MgLu2GeO6 (R-3)

This crystal was modelled from MgY2GeO6 (R-3) by replacing Y by Lu.

PBEsol: plane-wave DFT (our DFT code), gave the structure
HSE06: hybrid DFT (VASP), at the PBEsol geometry

Computing times, on virtual CPUs of a shared AMD EPYC server
Method | k-points | One run
PBEsol (our DFT code) | 5×5×5 | 17 s on 1 CPU
r2SCAN (our DFT code) | 5×5×5 | 23 s on 1 CPU
ωB97X (VASP) | 3×3×3 | not given
HSE06 (VASP) | 3×3×3 | not given
One run is the wall time to compute the 10-atom cell from scratch, at fixed geometry with those k-points, plus any analysis of its bands, orbitals and charges, which differs between methods.

For the thermal conductivity, force constants were fitted to randomly displaced supercells, with k-meshes of their own, for the phonons' Boltzmann equation with three-phonon, four-phonon and isotope scattering. The crystal is perfect, ordered and at its 0 K volume, and conduction and scattering by electrons are left out. With PBEsol, half of about 90 measured crystals came within a fifth and nine in ten within a factor of 1.7, not counting the softest and most anharmonic, for which no value is given. Heat that tunnels between modes is added, by Wigner's formula. Where vibrations are sensitive to thermal motion, as here, PBEsol has typically come out a sixth too low. A learned potential lacks long-range dipole forces, and is typically 10 to 25% from DFT.

The crystal is trigonal (R-3). Its primitive cell in extended XYZ format, in Å:
10
Lattice="2.6979 1.5576 4.3237 -2.6979 1.5576 4.3237 0 -3.1153 4.3237" pbc="T T T"
O -0.964 -1.188 7.602
O 0.964 1.188 5.369
O 1.511 -0.241 7.602
O -1.511 0.241 5.369
O -0.547 1.429 7.602
O 0.547 -1.429 5.369
Mg 0 0 0
Ge 0 0 6.485
Lu 0 0 3.507
Lu 0 0 9.464

Method | Band gap (eV) | Formation energy (eV/atom) | Volume per atom (Å³) | Mean lattice thermal conductivity at 300 K (W/(m K))
PBEsol | 4.43 | −2.853 | 10.90 | 2.72
HSE06 | 6.32 | n/a | n/a | n/a

In PBEsol the gap is indirect; the valence edge is mainly O p. ωB97X typically makes a semiconductor's gap 4.2 eV too wide. The hybrid ωB97X in the program VASP disagrees on the band gap, giving 11.41 eV. The machine-learned potential PET-OMat-S disagrees on the mean lattice thermal conductivity at 300 K, giving 4.13 W/(m K).

At 0 K, PBEsol finds no imaginary vibration at the zone centre.